Relaxed structures: CrRu5Al4

Films of CrRu5Al4 were cut with (110) or (101) faces. Each has the bulk's composition, and bare surfaces. Indices refer to the conventional cell of the ordered crystal (P4/mmm). On the cubic axes of the simpler crystal in which Al and Cr aren't told apart, (110) is of the type {110} and (101) is of the type {510}. The in-plane lattice was held at the bulk's, and all atoms relaxed.

The (101) surface of CrRu5Al4 (P4/mmm), 11.6 Å film, spin-polarized, relaxed in r2SCAN (doubtful):
40
Lattice="15.273 0 0 0 2.9686 0 0 0 24.0416" pbc="T T F"
Al 8.595 0 6.652
Ru 1.129 1.484 6.716
Al 11.733 0 7.232
Ru 4.3 1.484 7.154
Ru 6.828 1.484 7.583
Cr 14.742 0 7.674
Ru 9.962 1.484 8.087
Al 2.474 0 8.259
Ru 12.94 1.484 8.824
Al 5.257 0 8.966
Al 8.2 0 9.374
Ru 0.578 1.484 9.406
Al 11.107 0 9.935
Ru 3.503 1.484 10.016
Cr 14.116 0 10.603
Ru 6.48 1.484 10.58
Ru 9.423 1.484 11.105
Al 1.821 0 11.209
Ru 12.368 1.484 11.723
Al 4.711 0 11.759
Al 7.673 0 12.282
Ru 0.016 1.484 12.319
Al 10.562 0 12.833
Ru 2.961 1.484 12.936
Cr 13.541 0 13.438
Ru 5.904 1.484 13.461
Ru 8.881 1.484 14.025
Al 1.277 0 14.107
Ru 11.806 1.484 14.636
Al 4.184 0 14.668
Al 7.126 0 15.075
Ru 14.717 1.484 15.218
Al 9.909 0 15.782
Ru 2.422 1.484 15.955
Cr 12.915 0 16.368
Ru 5.556 1.484 16.458
Al 0.651 0 16.81
Ru 8.083 1.484 16.887
Ru 11.255 1.484 17.326
Al 3.789 0 17.39

The (101) surface of CrRu5Al4 (P4/mmm), 11.6 Å film, spin-polarized, relaxed in PBEsol:
40
Lattice="15.2038 0 0 0 2.9573 0 0 0 24.0416" pbc="T T F"
Al 8.535 0 6.621
Ru 0.814 1.479 6.825
Al 11.753 0 7.238
Ru 4.24 1.479 7.177
Ru 6.783 1.479 7.578
Cr 14.703 0 7.973
Ru 9.936 1.479 8.043
Al 2.407 0 8.214
Ru 12.909 1.479 8.899
Al 5.219 0 8.956
Al 8.139 0 9.318
Ru 0.546 1.479 9.559
Al 11.003 0 9.888
Ru 3.462 1.479 10.004
Ru 6.441 1.479 10.585
Cr 14.047 0 10.806
Ru 9.331 1.479 11.062
Al 1.877 0 11.265
Al 4.689 0 11.748
Ru 12.234 1.479 11.667
Al 7.639 0 12.294
Ru 0.094 1.479 12.375
Al 10.451 0 12.777
Ru 2.996 1.479 12.98
Cr 13.484 0 13.236
Ru 5.887 1.479 13.457
Ru 8.866 1.479 14.038
Al 1.324 0 14.154
Ru 11.782 1.479 14.483
Al 4.189 0 14.724
Al 7.108 0 15.086
Ru 14.623 1.479 15.143
Al 9.92 0 15.828
Ru 2.392 1.479 15.998
Cr 12.829 0 16.068
Ru 5.545 1.479 16.463
Al 0.575 0 16.804
Ru 8.088 1.479 16.865
Ru 11.514 1.479 17.217
Al 3.793 0 17.42
